LaY2Ti (Amm2)

This crystal was built from LaY2Sc (Amm2) by replacing Sc by Ti.

Method
The geometry is from r2SCAN (our DFT code, 500 eV cutoff) under symmetry constraints. Values from PBEsol (our DFT code) follow a separate relaxation.

Computing times, on virtual CPUs of a shared AMD EPYC server
Method | k-points | One run
r2SCAN (our DFT code) | 12×8×12 | 3.1 min on 1 CPU
PBEsol (our DFT code) | 12×8×12 | 93 s on 1 CPU
TASK (VASP) | 12×8×12 | not given
HSE06 (our DFT code) | 10×7×10 | 2.3 min on 8 CPUs
PBEsol+DMFT (w2dynamics) | 10×6×10 | not given
One run is the wall time to compute the 4-atom cell from scratch, at fixed geometry with those k-points, plus any analysis of its bands, orbitals and charges, which differs between methods. DMFT's k-points and times are for primitive cells, which can have fewer atoms, and one run covers its bands and all the iterations of its loop.

The plasma energy is the unscreened one, from the bands' slopes on the Fermi surface, which was sampled on a fine grid of its own, and not on the k-mesh. It is not the plasmon's energy, which is shifted by transitions between bands. Among metals that have been measured, Drude fits to optical data mostly come within 10% of such values for simple and noble metals. They are up to about 40% lower for transition metals and their compounds, and lower still for strongly correlated ones. The mean over directions is a root mean square. The resistivity is only the part that phonons cause in a perfect, ordered crystal, by the Boltzmann equation with harmonic phonons and no thermal expansion. In tests, half of 74 compounds measured 1.1 to 2 times r2SCAN's value, or 1.2 to 2.1 times PBEsol's, in part from their defects. A quarter measured more, carbides often several times as much, and a few about a third less than was computed. With a mean free path under about 3 nm a real metal's resistivity begins to saturate. That is left out, and may be why PBEsol puts titanium's and vanadium's about 25% high. Vanadium's is 60% high in r2SCAN, which makes its coupling too strong. The mean over directions is the inverse of the mean conductivity, and is near a polycrystal's value. A review of the runs doubts the Drude plasma energy (mean over directions), resistivity from phonons at 300 K (mean over directions), formation energy and volume per atom from r2SCAN (our DFT code), HSE06 (our DFT code) and TASK (VASP), as a missing or small moment may come from starting with too little spin, or none.

Properties
Method | Formation energy (eV/atom) | Volume per atom (Å³) | Resistivity from phonons at 300 K (mean over directions), in μΩ cm | Drude plasma energy (mean over directions), in eV
r2SCAN | 0.243 | 29.93 | 113 | 2.89
PBEsol | 0.224 | 28.01 | 92 | 3.10

It has no band gap in r2SCAN, and the states at the Fermi level are mainly Y d and Ti d. It has none in HSE06 either. Dynamical mean-field theory (PBEsol+DMFT in w2dynamics; U = 3.7 eV and J = 0.57 eV on Ti d; no 4f states) describes the paramagnet at 600 K. Such results depend on U and J. The paramagnet is a Fermi liquid. It has a mass enhancement of 1.2 and no large unscreened d moment.

Stability
At 0 K, r2SCAN finds no imaginary vibration in a supercell of 128 atoms, though the machine-learned potential MACE-MPA-0 finds it unstable, with imaginary vibration in a supercell of 64 atoms (down to 63i cm⁻¹). In r2SCAN it is unstable against its elements.

Structure
The crystal is orthorhombic (Amm2). Its primitive cell in extended XYZ format, in Å:
4
Lattice="0 -3.4863 0 5.3065 0 0 0 1.7432 6.4718" pbc="T T T"
Ti 2.653 -1.743 1.504
Y 0 -1.743 2.985
Y 2.653 0 4.405
La 0 0 0.06